Monoclinic Ta4Se7S from first principles

This crystal was derived from TaSe2 (R3m) by replacing 12.5% of the Se by S in an ordered pattern.

Method
r2SCAN+D3(BJ): meta-GGA DFT (VASP), gave the structure
rev-vdW-DF2: plane-wave DFT (VASP), relaxed for itself
mTASK: meta-GGA DFT (VASP), at the r2SCAN+D3(BJ) geometry

Computing times, on virtual CPUs of a shared AMD EPYC server
Method | k-points | One run
r2SCAN+D3(BJ) (VASP) | 9×5×3 | not given
r2SCAN+D3(BJ) (GPAW) | 9×5×3 | 4.2 min on 8 CPUs
rev-vdW-DF2 (VASP) | 9×5×3 | not given
mTASK (VASP) | 9×5×3 | not given
One run is the wall time to compute the 12-atom cell from scratch, at fixed geometry with those k-points, plus any analysis of its bands, orbitals and charges, which differs between methods.

The formation energy's elemental references include the S8 molecule. mTASK is a more strongly nonlocal form of the meta-GGA TASK, made for the gaps of low-dimensional materials. The density of states is a broadened average over interpolated bands, and can be 20% or more from the value at the Fermi level itself.

Structure
The crystal is monoclinic (Pm). Its primitive cell in POSCAR format:
Ta4Se7S
1.0
-1.7286 -2.994 0
-5.1824 2.9921 0.0065
1.7391 -1.0041 -12.5601
S Se Ta
1 7 4
Direct
0 0.2926 0.8801
0.5 0.7863 0.8662
0.5 0.9576 0.366
0 0.4555 0.371
0.5 0.0487 0.6345
0 0.5421 0.6292
0 0.7095 0.1274
0.5 0.209 0.1295
0 0.0025 0.9967
0.5 0.4939 0.9969
0 0.1569 0.4998
0.5 0.6777 0.5

Properties
Formation energy (eV/atom): r2SCAN+D3(BJ) gives −0.963, rev-vdW-DF2 gives −0.854
Volume per atom (Å³): r2SCAN+D3(BJ) gives 21.65, rev-vdW-DF2 gives 21.49
Density of states within 0.4 eV of E_F (states/eV per atom): r2SCAN+D3(BJ) gives 0.51, rev-vdW-DF2 gives 0.55, mTASK gives 0.46

It has no band gap in r2SCAN+D3(BJ), and the states at the Fermi level are mainly Ta d.